Relaxed structures: CaGe2O5

In CaGe2O5, one Ca atom in 4 was replaced by Cr or Re. All runs used one cell of 32 atoms, in which the atoms and the lattice relaxed.

Cr substituting for Ca in CaGe2O5 (P-1), 1 in 4, spin-polarized, relaxed in r2SCAN:
32
Lattice="3.7353 5.2573 -0.0508 3.018 -2.9675 -6.3106 -3.9365 2.3568 -6.3558" pbc="T T T"
O 2.962 3.733 -11.152
O 1.215 1.855 -10.234
Ge 2.08 3.478 -9.567
O 3.72 2.602 -9.041
O -0.938 -0.11 -8.95
O -1.579 2.692 -8.915
Ge -1.405 1.244 -7.953
Ge 3.942 1.216 -7.98
O 1.23 3.224 -7.955
Ca 0.973 -0.794 -7.747
Ca -0.638 4.523 -7.734
O 2.426 0.915 -7.177
O 0.845 6.175 -7.145
O 5.188 1.322 -6.756
O -0.155 1.219 -6.703
Ge 1.438 2.297 -6.381
Ge -3.902 2.388 -6.356
O -2.243 3.289 -6.11
O 3.049 3.4 -6.034
O 0.388 3.698 -5.576
O 2.09 -1.464 -5.462
Ca 1.822 5.414 -4.957
O 1.643 1.35 -4.785
Ge -1.149 3.421 -4.756
Ge 4.27 3.41 -4.753
Cr 3.312 0.236 -4.632
O 4.334 1.921 -3.812
O 3.735 4.744 -3.756
O -0.941 2.022 -3.724
Ge 0.712 1.169 -3.154
O 1.455 2.834 -2.649
O -0.152 0.951 -1.565

Cr substituting for Ca in CaGe2O5 (P-1), 1 in 4, spin-polarized, relaxed in PBEsol:
32
Lattice="3.7168 5.25 -0.0619 3.02 -2.9622 -6.3141 -3.9404 2.3833 -6.3744" pbc="T T T"
O 2.968 3.751 -11.179
O 1.163 1.883 -10.276
Ge 2.063 3.495 -9.593
O 3.71 2.611 -9.078
O -0.923 -0.088 -8.966
O -1.576 2.715 -8.957
Ge 3.932 1.228 -7.993
Ge -1.41 1.27 -7.964
O 1.194 3.244 -7.979
Ca 0.957 -0.784 -7.758
Ca -0.664 4.533 -7.739
O 2.396 0.915 -7.214
O 0.806 6.178 -7.18
O -0.167 1.219 -6.691
O 5.157 1.33 -6.73
Ge 1.431 2.309 -6.401
Ge -3.902 2.418 -6.373
O -2.217 3.294 -6.171
O 3.053 3.417 -6.083
O 0.393 3.723 -5.584
O 2.126 -1.427 -5.439
Ca 1.814 5.433 -4.988
O 1.659 1.352 -4.796
Ge -1.161 3.436 -4.774
Ge 4.263 3.414 -4.774
Cr 3.299 0.252 -4.622
O 4.307 1.906 -3.831
O 3.693 4.745 -3.773
O -0.956 2.038 -3.723
Ge 0.704 1.177 -3.158
O 1.475 2.835 -2.651
O -0.178 0.962 -1.567

Cr substituting for Ca in CaGe2O5 (P-1), 1 in 4, spin-polarized, relaxed in r2SCAN+rVV10:
32
Lattice="3.7103 5.2335 -0.0445 3.002 -2.9645 -6.2873 -3.9353 2.3565 -6.3427" pbc="T T T"
O 2.929 3.709 -11.118
O 1.184 1.841 -10.188
Ge 2.05 3.461 -9.535
O 3.69 2.589 -9.013
O -0.94 -0.103 -8.939
O -1.589 2.691 -8.894
Ge 3.914 1.204 -7.956
Ge -1.411 1.244 -7.937
O 1.205 3.217 -7.925
Ca 0.95 -0.797 -7.718
Ca -0.665 4.509 -7.704
O 2.394 0.905 -7.163
O 0.812 6.152 -7.129
O -0.176 1.212 -6.672
O 5.145 1.307 -6.715
Ge 1.418 2.287 -6.359
Ge -3.9 2.388 -6.344
O -2.243 3.288 -6.101
O 3.028 3.385 -6.019
O 0.378 3.688 -5.551
O 2.085 -1.459 -5.434
Ca 1.807 5.395 -4.947
O 1.627 1.336 -4.773
Ge -1.16 3.411 -4.737
Ge 4.238 3.39 -4.726
Cr 3.294 0.222 -4.621
O 4.303 1.9 -3.792
O -0.951 2.014 -3.709
O 3.698 4.715 -3.724
Ge 0.703 1.165 -3.145
O 1.45 2.829 -2.653
O -0.157 0.956 -1.556

Re substituting for Ca in CaGe2O5 (P-1), 1 in 4, spin-polarized, relaxed in r2SCAN:
32
Lattice="3.7671 5.263 -0.0677 3.0554 -2.9588 -6.3332 -3.9521 2.3671 -6.3706" pbc="T T T"
O 3.024 3.769 -11.199
O 1.299 1.875 -10.274
Ge 2.161 3.498 -9.587
O 3.783 2.625 -9.067
O -0.93 -0.104 -8.952
O -1.612 2.75 -8.879
Ge 3.985 1.228 -8.001
Ge -1.398 1.264 -7.976
O 1.248 3.26 -7.994
Ca 0.994 -0.78 -7.771
Ca -0.633 4.562 -7.742
O 2.415 0.956 -7.291
O 0.884 6.191 -7.176
O 5.279 1.35 -6.828
O -0.139 1.24 -6.734
Ge 1.456 2.315 -6.432
Ge -3.897 2.395 -6.374
O -2.233 3.286 -6.122
O 3.074 3.419 -6.066
O 0.405 3.702 -5.594
O 2.102 -1.44 -5.49
Ca 1.845 5.414 -4.973
O 1.64 1.331 -4.816
Ge -1.132 3.41 -4.775
Ge 4.305 3.408 -4.797
Re 3.372 0.229 -4.679
O 4.394 1.891 -3.873
O 3.783 4.724 -3.763
O -0.94 2.011 -3.74
Ge 0.703 1.173 -3.142
O 1.455 2.845 -2.668
O -0.153 0.972 -1.552

Re substituting for Ca in CaGe2O5 (P-1), 1 in 4, spin-polarized, relaxed in PBEsol:
32
Lattice="3.7389 5.2613 -0.0739 3.0583 -2.9692 -6.3589 -3.9663 2.4046 -6.4151" pbc="T T T"
O 3.019 3.78 -11.268
O 1.199 1.89 -10.348
Ge 2.132 3.52 -9.651
O 3.764 2.627 -9.137
O -0.916 -0.065 -9.024
O -1.614 2.761 -8.967
O 1.199 3.288 -8.052
Ge 3.975 1.234 -8.044
Ge -1.411 1.285 -8.01
Ca 0.972 -0.771 -7.823
Ca -0.682 4.567 -7.759
O 2.389 0.95 -7.343
O 0.821 6.199 -7.241
O 5.223 1.345 -6.796
O -0.159 1.231 -6.741
Ge 1.44 2.334 -6.484
Ge -3.905 2.424 -6.418
O -2.215 3.301 -6.213
O 3.082 3.445 -6.149
O 0.396 3.737 -5.617
O 2.168 -1.405 -5.447
Ca 1.823 5.443 -5.02
O 1.666 1.338 -4.843
Ge -1.159 3.433 -4.81
Ge 4.284 3.431 -4.833
Re 3.345 0.235 -4.69
O 4.353 1.868 -3.935
O 3.718 4.737 -3.79
O -0.967 2.038 -3.747
Ge 0.683 1.183 -3.147
O 1.478 2.842 -2.663
O -0.191 0.977 -1.548

Re substituting for Ca in CaGe2O5 (P-1), 1 in 4, spin-polarized, relaxed in r2SCAN+rVV10:
32
Lattice="3.7442 5.2409 -0.0603 3.0373 -2.9554 -6.3067 -3.9527 2.366 -6.3563" pbc="T T T"
O 2.989 3.746 -11.16
O 1.266 1.864 -10.224
Ge 2.132 3.483 -9.551
O 3.753 2.612 -9.035
O -0.931 -0.098 -8.937
O -1.622 2.748 -8.858
Ge 3.955 1.216 -7.972
Ge -1.406 1.263 -7.958
O 1.221 3.254 -7.962
Ca 0.969 -0.785 -7.735
Ca -0.66 4.549 -7.71
O 2.382 0.946 -7.271
O 0.853 6.169 -7.158
O 5.238 1.337 -6.787
O -0.163 1.233 -6.7
Ge 1.433 2.306 -6.408
Ge -3.896 2.394 -6.361
O -2.233 3.283 -6.111
O 3.053 3.406 -6.048
O 0.393 3.694 -5.567
O 2.091 -1.438 -5.462
Ca 1.83 5.397 -4.963
O 1.619 1.317 -4.802
Ge -1.144 3.401 -4.754
Ge 4.272 3.389 -4.767
Re 3.352 0.218 -4.663
O 4.366 1.876 -3.845
O -0.953 2.004 -3.722
O 3.746 4.698 -3.729
Ge 0.692 1.169 -3.132
O 1.45 2.839 -2.672
O -0.155 0.979 -1.543
